In3Ga2AlSb6 (P3m1)

This crystal was modelled from In3Ga2AlSb6 (P3m1; itself made from InSb by substitution) by rearranging the Al and Ga atoms into a pattern of space group P3m1.

How was it computed?
Structure relaxed by PBEsol in a DFT program. Also run on that structure: the hybrid HSEsol. Relaxed separately: the machine-learned potential MACE-MPA-0.

Computing times, on virtual CPUs of a shared Intel Xeon (Granite Rapids) server
Method | k-points | One run
PBEsol | 6×6×1 | 2 min on 4 CPUs
r2SCAN | 6×6×1 | 98 s on 2 CPUs
HSEsol | 3×3×1 | 8.6 min on 4 CPUs
MACE-MPA-0 | n/a | under 1 s on 1 CPU
One run is the wall time to compute the 24-atom cell from scratch, at fixed geometry with those k-points, plus any analysis of its bands, orbitals and charges, which differs between methods.

A review of the runs doubts the band gap from HSEsol, as the step to a band edge, which was taken from another method's bands, may not hold here.

Where are the atoms?
The crystal is trigonal (P3m1). Its primitive cell in extended XYZ format, in Å:
24
Lattice="4.4752 0 0 -2.2376 3.8756 0 0 0 43.8395" pbc="T T T"
Ga 2.238 1.292 7.356
Ga 2.238 1.292 29.28
Ga 0 2.584 36.573
Ga 2.238 1.292 18.143
Al 0 2.584 14.662
Al 2.238 1.292 40.054
In 0 0 43.741
In 0 0 21.813
In 0 2.584 3.734
In 0 2.584 25.653
In 0 0 11.025
In 0 0 32.951
Sb 0 0 2.706
Sb 0 0 24.62
Sb 0 2.584 6.553
Sb 0 2.584 28.471
Sb 2.238 1.292 10.004
Sb 2.238 1.292 31.925
Sb 0 0 13.848
Sb 0 0 35.766
Sb 0 2.584 17.333
Sb 0 2.584 39.237
Sb 2.238 1.292 20.79
Sb 2.238 1.292 42.716

What does the calculation predict?
Property | Method and value
Band gap (eV) | PBEsol gives 0.00, HSEsol gives 0.23
Formation energy (eV/atom) | PBEsol gives −0.074, MACE-MPA-0 gives −0.125
Volume per atom (Å³) | PBEsol gives 31.68, MACE-MPA-0 gives 32.92
Bulk modulus (GPa) | MACE-MPA-0 gives 44

It has no band gap in PBEsol.

What is known of its stability?
At 0 K, MACE-MPA-0 finds no imaginary vibration at the zone centre.